Relaxed structures: Fe2C

In Fe2C, the spins of the Fe atoms were started parallel, alternating in sign from one plane of Fe to the next, or absent. The atoms, the lattice and the sizes of the moments relaxed in each state.

Fe2C (Pnnm), spins ferromagnetic, relaxed in PBEsol (VASP):
{"group": "Pnnm", "cell": {"a": 4.246, "b": 4.609, "c": 2.792}, "sites": [["C", "2a", 0, 0, 0], ["Fe", "4g", 0.2472, 0.6523, 0]]}

Fe2C (Pnnm), spins alternating (001) planes, relaxed in PBEsol (VASP):
{"group": "Pnnm", "cell": {"a": 4.357, "b": 4.385, "c": 2.832}, "sites": [["C", "2a", 0, 0, 0], ["Fe", "4g", 0.2426, 0.6354, 0]]}

Fe2C (Pnnm), spins alternating (100) planes, relaxed in PBEsol (VASP):
{"group": "Pnnm", "cell": {"a": 4.332, "b": 4.393, "c": 2.806}, "sites": [["C", "2d", 0, 0.5, 0.5], ["Fe", "4g", 0.1392, 0.7526, 0]]}

Fe2C (Pnnm), no spin, relaxed in PBEsol (VASP):
{"group": "Pnnm", "cell": {"a": 4.286, "b": 4.387, "c": 2.817}, "sites": [["C", "2a", 0, 0, 0], ["Fe", "4g", 0.1323, 0.2551, 0.5]]}
